Trigonal Zr3VIn2C2 from first principles

The starting structure is a calculated one from the Open Quantum Materials Database.

Method
r2SCAN: meta-GGA DFT (our DFT code), gave the structure
HSE06: hybrid DFT (our DFT code), at the r2SCAN geometry
PBEsol: plane-wave DFT (our DFT code), relaxed for itself
MACE-MPA-0: machine-learned potential, relaxed for itself

Computing times, on virtual CPUs of a shared AMD EPYC server
Method | k-points | One run
r2SCAN (our DFT code) | 14×14×3 | 96 s on 1 CPU
r2SCAN (VASP) | 14×14×3 | not given
PBEsol (our DFT code) | 14×14×3 | 53 s on 1 CPU
r2SCAN+D3(BJ)-ATM (our DFT code) | 14×14×3 | 62 s on 1 CPU
TASK (VASP) | 14×14×3 | not given
HSE06 (our DFT code) | 13×13×3 | 87 s on 8 CPUs
MACE-MPA-0 | n/a | under 1 s on 1 CPU
One run is the wall time to compute the 8-atom cell from scratch, at fixed geometry with those k-points, plus any analysis of its bands, orbitals and charges, which differs between methods.

The formation energy's elemental references include diamond-cubic C. HSE06 tends to make a metal's bands too wide and its moments too large, so a GGA is often nearer to measurement. The density of states is a broadened average over interpolated bands, and can be 20% or more from the value at the Fermi level itself.

Structure
The crystal is trigonal (P3m1). Its primitive cell in POSCAR format:
Zr3VIn2C2
1.0
1.6455 -2.8501 0
-3.2911 0 0
0 0 -14.6109
C V Zr In
2 1 3 2
Direct
0.6667 0.3333 0.5659
0.6667 0.3333 0.0861
0.3333 0.6667 0.1499
0 0 0
0 0 0.6514
0.3333 0.6667 0.4794
0 0 0.3054
0.3333 0.6667 0.8256

Properties
Formation energy (eV/atom): r2SCAN gives −0.708, PBEsol gives −0.648, MACE-MPA-0 gives −0.599
Volume per atom (Å³): r2SCAN gives 17.13, PBEsol gives 16.69, MACE-MPA-0 gives 17.17
Bulk modulus (GPa): PBEsol gives 133, MACE-MPA-0 gives 130
Density of states at E_F (states/eV per atom): r2SCAN gives 0.38, HSE06 gives 0.26, PBEsol gives 0.39
Shear modulus (GPa): PBEsol gives 90, MACE-MPA-0 gives 67
Debye temperature from elasticity (K): PBEsol gives 456, MACE-MPA-0 gives 399
Highest phonon at Γ (cm⁻¹): PBEsol gives 608, MACE-MPA-0 gives 485

It has no band gap in r2SCAN, and the states at the Fermi level are mainly V d and Zr d. It has none in HSE06 either.

Stability
At 0 K, PBEsol finds no imaginary vibration at the zone centre.